Relaxed structures: MgZn2Se2Te

In MgZn2Se2Te, a fraction x of the Zn atoms was replaced by Cd. Every composition used one cell of 12 atoms with 4 of these sites, and the atoms and the lattice relaxed.

MgZn2Se2Te (Cm), relaxed in HSE06 (our DFT code):
{"group": "Cm", "cell": {"a": 7.245, "b": 4.186, "c": 10.399, "beta": 90.02}, "sites": [["Mg", "2a", 0.1667, 0.5, 0.3514], ["Se", "2a", 0.1667, 0.5, 0.5989], ["Se", "2a", 0.3334, 0, 0.9094], ["Te", "2a", 0.0001, 0, 0.236], ["Zn", "2a", 0.3333, 0, 0.6726], ["Zn", "2a", 0.4999, 0.5, 0.9816]]}

MgZn2Se2Te (Cm), relaxed in PBEsol (our DFT code):
{"group": "Cm", "cell": {"a": 7.159, "b": 4.138, "c": 10.337, "beta": 90.03}, "sites": [["Mg", "2a", 0.1666, 0.5, 0.3526], ["Se", "2a", 0.1667, 0.5, 0.6011], ["Se", "2a", 0.3334, 0, 0.9093], ["Te", "2a", 0, 0, 0.2331], ["Zn", "2a", 0.3333, 0, 0.6736], ["Zn", "2a", 0.5, 0.5, 0.9804]]}

MgZn2Se2Te (Cm), relaxed in r2SCAN (our DFT code):
{"group": "Cm", "cell": {"a": 7.215, "b": 4.168, "c": 10.363, "beta": 90.02}, "sites": [["Mg", "2a", 0.1666, 0.5, 0.3518], ["Se", "2a", 0.1667, 0.5, 0.5998], ["Se", "2a", 0.3333, 0, 0.9093], ["Te", "2a", 0, 0, 0.2349], ["Zn", "2a", 0.3333, 0, 0.6731], ["Zn", "2a", 0.5, 0.5, 0.9811]]}

MgZn2Se2Te (Cm), relaxed in r2SCAN+rVV10 (our DFT code):
{"group": "Cm", "cell": {"a": 7.178, "b": 4.147, "c": 10.326, "beta": 90.02}, "sites": [["Mg", "2a", 0.1666, 0.5, 0.3523], ["Se", "2a", 0.1667, 0.5, 0.6002], ["Se", "2a", 0.3334, 0, 0.9093], ["Te", "2a", 0, 0, 0.2344], ["Zn", "2a", 0.3333, 0, 0.6732], ["Zn", "2a", 0.5, 0.5, 0.9807]]}

MgZn2Se2Te (Cm), relaxed in HISS (our DFT code):
{"group": "Cm", "cell": {"a": 7.204, "b": 4.158, "c": 10.358, "beta": 90.01}, "sites": [["Mg", "2a", 0.3333, 0, 0.3517], ["Se", "2a", 0.1666, 0.5, 0.9092], ["Se", "2a", 0.3333, 0, 0.5994], ["Te", "2a", 0.5, 0.5, 0.2352], ["Zn", "2a", 0, 0, 0.9813], ["Zn", "2a", 0.1667, 0.5, 0.6732]]}

MgZn2Se2Te (Cm), relaxed in WC (SIESTA):
{"group": "Cm", "cell": {"a": 7.241, "b": 4.184, "c": 10.426, "beta": 90.03}, "sites": [["Mg", "2a", 0.1665, 0.5, 0.3519], ["Se", "2a", 0.1666, 0.5, 0.6005], ["Se", "2a", 0.3335, 0, 0.9098], ["Te", "2a", 0.4999, 0.5, 0.2342], ["Zn", "2a", 0.0002, 0, 0.9801], ["Zn", "2a", 0.3332, 0, 0.6736]]}

Mg2Zn3CdSe4Te2 (Cm), relaxed in HSE06 (our DFT code):
{"group": "Cm", "cell": {"a": 22.227, "b": 4.24, "c": 7.356, "beta": 109.29}, "sites": [["Cd", "2a", 0.4929, 0.5, 0.9946], ["Mg", "2a", 0.1765, 0, 0.8365], ["Mg", "2a", 0.1768, 0.5, 0.3498], ["Se", "2a", 0.2989, 0.5, 0.4667], ["Se", "2a", 0.2999, 0, 0.9648], ["Se", "2a", 0.451, 0, 0.7707], ["Se", "2a", 0.4524, 0.5, 0.2994], ["Te", "2a", 0.117, 0.5, 0.6178], ["Te", "2a", 0.1261, 0, 0.1247], ["Zn", "2a", 0.3343, 0, 0.6653], ["Zn", "2a", 0.3347, 0.5, 0.1697], ["Zn", "2a", 0.4896, 0, 0.49]]}

Mg2Zn3CdSe4Te2 (Cm), relaxed in PBEsol (our DFT code):
{"group": "Cm", "cell": {"a": 22.077, "b": 4.193, "c": 7.275, "beta": 109.22}, "sites": [["Cd", "2a", 0.4929, 0.5, 0.9951], ["Mg", "2a", 0.177, 0, 0.8353], ["Mg", "2a", 0.1773, 0.5, 0.352], ["Se", "2a", 0.3, 0.5, 0.4679], ["Se", "2a", 0.301, 0, 0.9657], ["Se", "2a", 0.4509, 0, 0.7704], ["Se", "2a", 0.4521, 0.5, 0.2995], ["Te", "2a", 0.115, 0.5, 0.6162], ["Te", "2a", 0.1255, 0, 0.1235], ["Zn", "2a", 0.3347, 0, 0.6659], ["Zn", "2a", 0.3348, 0.5, 0.1697], ["Zn", "2a", 0.4887, 0, 0.4887]]}

Mg2Zn3CdSe4Te2 (Cm), relaxed in r2SCAN (our DFT code):
{"group": "Cm", "cell": {"a": 22.157, "b": 4.225, "c": 7.335, "beta": 109.28}, "sites": [["Cd", "2a", 0.4927, 0.5, 0.995], ["Mg", "2a", 0.1767, 0, 0.836], ["Mg", "2a", 0.1769, 0.5, 0.3505], ["Se", "2a", 0.2992, 0.5, 0.4672], ["Se", "2a", 0.3004, 0, 0.9651], ["Se", "2a", 0.4508, 0, 0.7694], ["Se", "2a", 0.4522, 0.5, 0.3004], ["Te", "2a", 0.1163, 0.5, 0.617], ["Te", "2a", 0.1261, 0, 0.1243], ["Zn", "2a", 0.3345, 0, 0.6653], ["Zn", "2a", 0.3348, 0.5, 0.1701], ["Zn", "2a", 0.4893, 0, 0.4897]]}

Mg2Zn3CdSe4Te2 (Cm), relaxed in r2SCAN+rVV10 (our DFT code):
{"group": "Cm", "cell": {"a": 22.071, "b": 4.202, "c": 7.298, "beta": 109.27}, "sites": [["Cd", "2a", 0.0072, 0, 0.0045], ["Mg", "2a", 0.3229, 0, 0.6489], ["Mg", "2a", 0.323, 0.5, 0.1643], ["Se", "2a", 0.0479, 0, 0.6997], ["Se", "2a", 0.0492, 0.5, 0.2304], ["Se", "2a", 0.1993, 0.5, 0.0347], ["Se", "2a", 0.2005, 0, 0.5325], ["Te", "2a", 0.3739, 0.5, 0.8761], ["Te", "2a", 0.3842, 0, 0.3834], ["Zn", "2a", 0.011, 0.5, 0.5108], ["Zn", "2a", 0.1654, 0, 0.8301], ["Zn", "2a", 0.1654, 0.5, 0.3345]]}

Mg2Zn3CdSe4Te2 (Cm), relaxed in HISS (our DFT code):
{"group": "Cm", "cell": {"a": 22.133, "b": 4.213, "c": 7.317, "beta": 109.24}, "sites": [["Cd", "2a", 0.4927, 0.5, 0.9945], ["Mg", "2a", 0.1766, 0, 0.8367], ["Mg", "2a", 0.1769, 0.5, 0.35], ["Se", "2a", 0.2991, 0.5, 0.4669], ["Se", "2a", 0.3002, 0, 0.9651], ["Se", "2a", 0.451, 0, 0.7704], ["Se", "2a", 0.4523, 0.5, 0.2995], ["Te", "2a", 0.1165, 0.5, 0.6172], ["Te", "2a", 0.1257, 0, 0.1242], ["Zn", "2a", 0.3346, 0, 0.6656], ["Zn", "2a", 0.3349, 0.5, 0.17], ["Zn", "2a", 0.4894, 0, 0.4899]]}

MgZnCdSe2Te (Cm), relaxed in PBEsol (our DFT code):
{"group": "Cm", "cell": {"a": 22.246, "b": 4.244, "c": 7.39, "beta": 109.08}, "sites": [["Cd", "2a", 0.3334, 0.5, 0.1696], ["Cd", "2a", 0.494, 0.5, 0.9929], ["Mg", "2a", 0.1742, 0, 0.8315], ["Mg", "2a", 0.1761, 0.5, 0.3528], ["Se", "2a", 0.2962, 0, 0.9438], ["Se", "2a", 0.2982, 0.5, 0.4824], ["Se", "2a", 0.4515, 0, 0.7704], ["Se", "2a", 0.4584, 0.5, 0.3054], ["Te", "2a", 0.1153, 0.5, 0.6172], ["Te", "2a", 0.1266, 0, 0.1253], ["Zn", "2a", 0.3356, 0, 0.6663], ["Zn", "2a", 0.4904, 0, 0.4923]]}

MgZnCdSe2Te (Cm), relaxed in r2SCAN (our DFT code):
{"group": "Cm", "cell": {"a": 22.331, "b": 4.275, "c": 7.454, "beta": 109.11}, "sites": [["Cd", "2a", 0.3333, 0.5, 0.1696], ["Cd", "2a", 0.4939, 0.5, 0.9927], ["Mg", "2a", 0.174, 0, 0.832], ["Mg", "2a", 0.1758, 0.5, 0.3518], ["Se", "2a", 0.2956, 0, 0.9429], ["Se", "2a", 0.2975, 0.5, 0.4817], ["Se", "2a", 0.4512, 0, 0.7693], ["Se", "2a", 0.4587, 0.5, 0.3064], ["Te", "2a", 0.1164, 0.5, 0.6183], ["Te", "2a", 0.1274, 0, 0.1261], ["Zn", "2a", 0.3351, 0, 0.6659], ["Zn", "2a", 0.4911, 0, 0.4933]]}

MgZnCdSe2Te (Cm), relaxed in r2SCAN+rVV10 (our DFT code):
{"group": "Cm", "cell": {"a": 22.235, "b": 4.252, "c": 7.417, "beta": 109.09}, "sites": [["Cd", "2a", 0.3331, 0.5, 0.1698], ["Cd", "2a", 0.4939, 0.5, 0.9928], ["Mg", "2a", 0.1742, 0, 0.8318], ["Mg", "2a", 0.1759, 0.5, 0.3525], ["Se", "2a", 0.2958, 0, 0.9428], ["Se", "2a", 0.2977, 0.5, 0.4822], ["Se", "2a", 0.4514, 0, 0.7694], ["Se", "2a", 0.4586, 0.5, 0.3061], ["Te", "2a", 0.116, 0.5, 0.618], ["Te", "2a", 0.1274, 0, 0.126], ["Zn", "2a", 0.3353, 0, 0.6659], ["Zn", "2a", 0.4908, 0, 0.4926]]}

MgZnCdSe2Te (Cm), relaxed in HISS (our DFT code):
{"group": "Cm", "cell": {"a": 22.307, "b": 4.263, "c": 7.427, "beta": 109.11}, "sites": [["Cd", "2a", 0.3336, 0.5, 0.1695], ["Cd", "2a", 0.4939, 0.5, 0.9926], ["Mg", "2a", 0.174, 0, 0.8326], ["Mg", "2a", 0.1758, 0.5, 0.3512], ["Se", "2a", 0.2956, 0, 0.9443], ["Se", "2a", 0.2974, 0.5, 0.4804], ["Se", "2a", 0.4514, 0, 0.7706], ["Se", "2a", 0.4585, 0.5, 0.3053], ["Te", "2a", 0.1166, 0.5, 0.6183], ["Te", "2a", 0.1269, 0, 0.1257], ["Zn", "2a", 0.3351, 0, 0.6662], ["Zn", "2a", 0.4912, 0, 0.4935]]}

MgZnCdSe2Te (Cm), relaxed in WC (SIESTA):
{"group": "Cm", "cell": {"a": 22.428, "b": 4.286, "c": 7.453, "beta": 109.12}, "sites": [["Cd", "2a", 0.3335, 0.5, 0.17], ["Cd", "2a", 0.4937, 0.5, 0.9928], ["Mg", "2a", 0.1743, 0, 0.8324], ["Mg", "2a", 0.1755, 0.5, 0.3509], ["Se", "2a", 0.2964, 0, 0.9457], ["Se", "2a", 0.2978, 0.5, 0.4809], ["Se", "2a", 0.4519, 0, 0.772], ["Se", "2a", 0.4583, 0.5, 0.3045], ["Te", "2a", 0.1161, 0.5, 0.6182], ["Te", "2a", 0.1263, 0, 0.1246], ["Zn", "2a", 0.3355, 0, 0.666], ["Zn", "2a", 0.4905, 0, 0.492]]}

Mg2ZnCd3Se4Te2 (Cm), relaxed in HSE06 (our DFT code):
{"group": "Cm", "cell": {"a": 22.699, "b": 4.353, "c": 7.55, "beta": 109.38}, "sites": [["Cd", "2a", 0.0049, 0, 0.0038], ["Cd", "2a", 0.1651, 0, 0.8301], ["Cd", "2a", 0.1659, 0.5, 0.3348], ["Mg", "2a", 0.3274, 0.5, 0.1656], ["Mg", "2a", 0.3274, 0, 0.6563], ["Se", "2a", 0.0407, 0, 0.6932], ["Se", "2a", 0.0424, 0.5, 0.2234], ["Se", "2a", 0.2068, 0.5, 0.0415], ["Se", "2a", 0.2079, 0, 0.5405], ["Te", "2a", 0.3738, 0.5, 0.875], ["Te", "2a", 0.3813, 0, 0.3808], ["Zn", "2a", 0.0063, 0.5, 0.5051]]}

Mg2ZnCd3Se4Te2 (Cm), relaxed in PBEsol (our DFT code):
{"group": "Cm", "cell": {"a": 22.544, "b": 4.31, "c": 7.477, "beta": 109.34}, "sites": [["Cd", "2a", 0.3347, 0, 0.6659], ["Cd", "2a", 0.3353, 0.5, 0.1705], ["Cd", "2a", 0.4947, 0.5, 0.9964], ["Mg", "2a", 0.1728, 0.5, 0.3448], ["Mg", "2a", 0.173, 0, 0.8336], ["Se", "2a", 0.2928, 0.5, 0.4602], ["Se", "2a", 0.294, 0, 0.9593], ["Se", "2a", 0.4578, 0, 0.7762], ["Se", "2a", 0.4594, 0.5, 0.3078], ["Te", "2a", 0.1171, 0.5, 0.6178], ["Te", "2a", 0.1254, 0, 0.1237], ["Zn", "2a", 0.493, 0, 0.4939]]}

Mg2ZnCd3Se4Te2 (Cm), relaxed in r2SCAN (our DFT code):
{"group": "Cm", "cell": {"a": 22.653, "b": 4.344, "c": 7.541, "beta": 109.38}, "sites": [["Cd", "2a", 0.3343, 0, 0.6652], ["Cd", "2a", 0.3351, 0.5, 0.1706], ["Cd", "2a", 0.4947, 0.5, 0.9965], ["Mg", "2a", 0.1725, 0.5, 0.3436], ["Mg", "2a", 0.1726, 0, 0.8341], ["Se", "2a", 0.2919, 0.5, 0.4594], ["Se", "2a", 0.2933, 0, 0.9585], ["Se", "2a", 0.4578, 0, 0.7754], ["Se", "2a", 0.4596, 0.5, 0.3086], ["Te", "2a", 0.1183, 0.5, 0.6186], ["Te", "2a", 0.1261, 0, 0.1245], ["Zn", "2a", 0.4938, 0, 0.4951]]}

Mg2ZnCd3Se4Te2 (Cm), relaxed in r2SCAN+rVV10 (our DFT code):
{"group": "Cm", "cell": {"a": 22.556, "b": 4.32, "c": 7.503, "beta": 109.37}, "sites": [["Cd", "2a", 0.3345, 0, 0.6654], ["Cd", "2a", 0.3352, 0.5, 0.1707], ["Cd", "2a", 0.4945, 0.5, 0.9967], ["Mg", "2a", 0.1725, 0.5, 0.3438], ["Mg", "2a", 0.1728, 0, 0.8339], ["Se", "2a", 0.292, 0.5, 0.4595], ["Se", "2a", 0.2935, 0, 0.9586], ["Se", "2a", 0.4579, 0, 0.7755], ["Se", "2a", 0.4596, 0.5, 0.3089], ["Te", "2a", 0.1179, 0.5, 0.6183], ["Te", "2a", 0.1259, 0, 0.124], ["Zn", "2a", 0.4936, 0, 0.4946]]}

Mg2ZnCd3Se4Te2 (Cm), relaxed in HISS (our DFT code):
{"group": "Cm", "cell": {"a": 22.602, "b": 4.327, "c": 7.513, "beta": 109.34}, "sites": [["Cd", "2a", 0.3343, 0, 0.6654], ["Cd", "2a", 0.3351, 0.5, 0.1703], ["Cd", "2a", 0.4949, 0.5, 0.9961], ["Mg", "2a", 0.1727, 0.5, 0.3439], ["Mg", "2a", 0.1728, 0, 0.8345], ["Se", "2a", 0.2923, 0.5, 0.4596], ["Se", "2a", 0.2935, 0, 0.9588], ["Se", "2a", 0.4575, 0, 0.7764], ["Se", "2a", 0.4592, 0.5, 0.3069], ["Te", "2a", 0.1183, 0.5, 0.6187], ["Te", "2a", 0.1259, 0, 0.1245], ["Zn", "2a", 0.4936, 0, 0.4949]]}

MgCd2Se2Te (Cm), relaxed in HSE06 (our DFT code):
{"group": "Cm", "cell": {"a": 7.644, "b": 4.416, "c": 10.793, "beta": 90.01}, "sites": [["Cd", "2a", 0.3333, 0, 0.6646], ["Cd", "2a", 0.4999, 0.5, 0.9895], ["Mg", "2a", 0.1667, 0.5, 0.3476], ["Se", "2a", 0.1667, 0.5, 0.5859], ["Se", "2a", 0.3334, 0, 0.9107], ["Te", "2a", 0.0001, 0, 0.2518]]}

MgCd2Se2Te (Cm), relaxed in PBEsol (our DFT code):
{"group": "Cm", "cell": {"a": 7.577, "b": 4.378, "c": 10.714, "beta": 90.03}, "sites": [["Cd", "2a", 0.3333, 0, 0.6651], ["Cd", "2a", 0.5, 0.5, 0.9886], ["Mg", "2a", 0.1666, 0.5, 0.3481], ["Se", "2a", 0.1667, 0.5, 0.5876], ["Se", "2a", 0.3334, 0, 0.9107], ["Te", "2a", 0, 0, 0.2499]]}

MgCd2Se2Te (Cm), relaxed in r2SCAN (our DFT code):
{"group": "Cm", "cell": {"a": 7.64, "b": 4.413, "c": 10.774, "beta": 90.02}, "sites": [["Cd", "2a", 0.3334, 0, 0.6646], ["Cd", "2a", 0.5, 0.5, 0.9893], ["Mg", "2a", 0.1666, 0.5, 0.3476], ["Se", "2a", 0.1667, 0.5, 0.586], ["Se", "2a", 0.3333, 0, 0.9107], ["Te", "2a", 0.5, 0.5, 0.2518]]}

MgCd2Se2Te (Cm), relaxed in r2SCAN+rVV10 (our DFT code):
{"group": "Cm", "cell": {"a": 7.601, "b": 4.391, "c": 10.722, "beta": 90.02}, "sites": [["Cd", "2a", 0.3333, 0, 0.6646], ["Cd", "2a", 0.5, 0.5, 0.989], ["Mg", "2a", 0.1666, 0.5, 0.3478], ["Se", "2a", 0.1667, 0.5, 0.5864], ["Se", "2a", 0.3334, 0, 0.9107], ["Te", "2a", 0.5, 0.5, 0.2514]]}

MgCd2Se2Te (Cm), relaxed in HISS (our DFT code):
{"group": "Cm", "cell": {"a": 7.608, "b": 4.392, "c": 10.748, "beta": 90.01}, "sites": [["Cd", "2a", 0, 0, 0.9892], ["Cd", "2a", 0.1667, 0.5, 0.6649], ["Mg", "2a", 0.3333, 0, 0.3478], ["Se", "2a", 0.1667, 0.5, 0.9106], ["Se", "2a", 0.3334, 0, 0.5864], ["Te", "2a", 0.5, 0.5, 0.2511]]}

MgCd2Se2Te (Cm), relaxed in WC (SIESTA):
{"group": "Cm", "cell": {"a": 7.631, "b": 4.409, "c": 10.789, "beta": 90.03}, "sites": [["Cd", "2a", 0.3332, 0, 0.6655], ["Cd", "2a", 0.4998, 0.5, 0.9885], ["Mg", "2a", 0.1669, 0.5, 0.3476], ["Se", "2a", 0.1666, 0.5, 0.5876], ["Se", "2a", 0.3332, 0, 0.911], ["Te", "2a", 0.0002, 0, 0.2498]]}
